Relaxed structures: Sc6Al2O

In Sc6Al2O, every Sc atom was replaced by In, La or Lu. Each began in the structure of Sc6Al2O, and the atoms and the lattice relaxed within its symmetry.

Sc6Al2O (Fm-3m), relaxed in TM (VASP):
{"group": "Fm-3m", "cell": {"a": 8.806}, "sites": [["Al", "8c", 0.25, 0.25, 0.25], ["O", "4a", 0, 0, 0], ["Sc", "24e", 0, 0, 0.2489]]}

Sc6Al2O (Fm-3m), relaxed in HSE03 (our DFT code):
{"group": "Fm-3m", "cell": {"a": 8.842}, "sites": [["Al", "8c", 0.25, 0.25, 0.25], ["O", "4a", 0, 0, 0], ["Sc", "24e", 0, 0, 0.2472]]}

In6Al2O (Fm-3m), unstable to distortion according to a learned potential, relaxed in r2SCAN (our DFT code):
{"group": "Fm-3m", "cell": {"a": 9.34}, "sites": [["Al", "8c", 0.25, 0.25, 0.25], ["In", "24e", 0, 0, 0.2509], ["O", "4a", 0, 0, 0]]}

In6Al2O (Fm-3m), unstable to distortion according to a learned potential, relaxed in r2SCAN+rVV10 (our DFT code):
{"group": "Fm-3m", "cell": {"a": 9.281}, "sites": [["Al", "8c", 0.25, 0.25, 0.25], ["In", "24e", 0, 0, 0.2515], ["O", "4a", 0, 0, 0]]}

In6Al2O (Fm-3m), unstable to distortion according to a learned potential, relaxed in TM (VASP):
{"group": "Fm-3m", "cell": {"a": 9.2}, "sites": [["Al", "8c", 0.25, 0.25, 0.25], ["In", "24e", 0, 0, 0.2538], ["O", "4a", 0, 0, 0]]}

In6Al2O (Fm-3m), unstable to distortion according to a learned potential, relaxed in HSE03 (our DFT code):
{"group": "Fm-3m", "cell": {"a": 9.392}, "sites": [["Al", "8c", 0.25, 0.25, 0.25], ["In", "24e", 0, 0, 0.2503], ["O", "4a", 0, 0, 0]]}

In6Al2O (Fm-3m), unstable to distortion according to a learned potential, relaxed in HSE06 (our DFT code):
{"group": "Fm-3m", "cell": {"a": 9.382}, "sites": [["Al", "8c", 0.25, 0.25, 0.25], ["In", "24e", 0, 0, 0.2502], ["O", "4a", 0, 0, 0]]}

La6Al2O (Fm-3m), relaxed in r2SCAN+rVV10 (our DFT code):
{"group": "Fm-3m", "cell": {"a": 10.053}, "sites": [["Al", "8c", 0.25, 0.25, 0.25], ["La", "24e", 0, 0, 0.2489], ["O", "4a", 0, 0, 0]]}

La6Al2O (Fm-3m), relaxed in TM (VASP):
{"group": "Fm-3m", "cell": {"a": 10.019}, "sites": [["Al", "8c", 0.25, 0.25, 0.25], ["La", "24e", 0, 0, 0.2491], ["O", "4a", 0, 0, 0]]}

La6Al2O (Fm-3m), relaxed in HSE03 (our DFT code):
{"group": "Fm-3m", "cell": {"a": 10.166}, "sites": [["Al", "8c", 0.25, 0.25, 0.25], ["La", "24e", 0, 0, 0.2462], ["O", "4a", 0, 0, 0]]}

La6Al2O (Fm-3m), relaxed in HSE06 (our DFT code):
{"group": "Fm-3m", "cell": {"a": 10.165}, "sites": [["Al", "8c", 0.25, 0.25, 0.25], ["La", "24e", 0, 0, 0.2459], ["O", "4a", 0, 0, 0]]}

Lu6Al2O (Fm-3m), relaxed in r2SCAN (our DFT code):
{"group": "Fm-3m", "cell": {"a": 9.248}, "sites": [["Al", "8c", 0.25, 0.25, 0.25], ["Lu", "24e", 0, 0, 0.2498], ["O", "4a", 0, 0, 0]]}

Lu6Al2O (Fm-3m), relaxed in r2SCAN+rVV10 (our DFT code):
{"group": "Fm-3m", "cell": {"a": 9.209}, "sites": [["Al", "8c", 0.25, 0.25, 0.25], ["Lu", "24e", 0, 0, 0.2499], ["O", "4a", 0, 0, 0]]}

Lu6Al2O (Fm-3m), relaxed in TM (VASP):
{"group": "Fm-3m", "cell": {"a": 9.211}, "sites": [["Al", "8c", 0.25, 0.25, 0.25], ["Lu", "24e", 0, 0, 0.2507], ["O", "4a", 0, 0, 0]]}

Lu6Al2O (Fm-3m), relaxed in HSE03 (our DFT code):
{"group": "Fm-3m", "cell": {"a": 9.348}, "sites": [["Al", "8c", 0.25, 0.25, 0.25], ["Lu", "24e", 0, 0, 0.2493], ["O", "4a", 0, 0, 0]]}

Lu6Al2O (Fm-3m), relaxed in HSE06 (our DFT code):
{"group": "Fm-3m", "cell": {"a": 9.346}, "sites": [["Al", "8c", 0.25, 0.25, 0.25], ["Lu", "24e", 0, 0, 0.2493], ["O", "4a", 0, 0, 0]]}

In6Al2O (Fm-3m), held on the lattice of Sc6Al2O, relaxed in r2SCAN (our DFT code):
{"group": "Fm-3m", "cell": {"a": 8.829}, "sites": [["Al", "8c", 0.25, 0.25, 0.25], ["In", "24e", 0, 0, 0.255], ["O", "4a", 0, 0, 0]]}

In6Al2O (Fm-3m), held on the lattice of Sc6Al2O, relaxed in r2SCAN+rVV10 (our DFT code):
{"group": "Fm-3m", "cell": {"a": 8.807}, "sites": [["Al", "8c", 0.25, 0.25, 0.25], ["In", "24e", 0, 0, 0.2552], ["O", "4a", 0, 0, 0]]}

In6Al2O (Fm-3m), held on the lattice of Sc6Al2O, relaxed in TM (VASP):
{"group": "Fm-3m", "cell": {"a": 8.806}, "sites": [["Al", "8c", 0.25, 0.25, 0.25], ["In", "24e", 0, 0, 0.2563], ["O", "4a", 0, 0, 0]]}

In6Al2O (Fm-3m), held on the lattice of Sc6Al2O, relaxed in HSE03 (our DFT code):
{"group": "Fm-3m", "cell": {"a": 8.842}, "sites": [["Al", "8c", 0.25, 0.25, 0.25], ["In", "24e", 0, 0, 0.2546], ["O", "4a", 0, 0, 0]]}

In6Al2O (Fm-3m), held on the lattice of Sc6Al2O, relaxed in HSE06 (our DFT code):
{"group": "Fm-3m", "cell": {"a": 8.836}, "sites": [["Al", "8c", 0.25, 0.25, 0.25], ["In", "24e", 0, 0, 0.2544], ["O", "4a", 0, 0, 0]]}
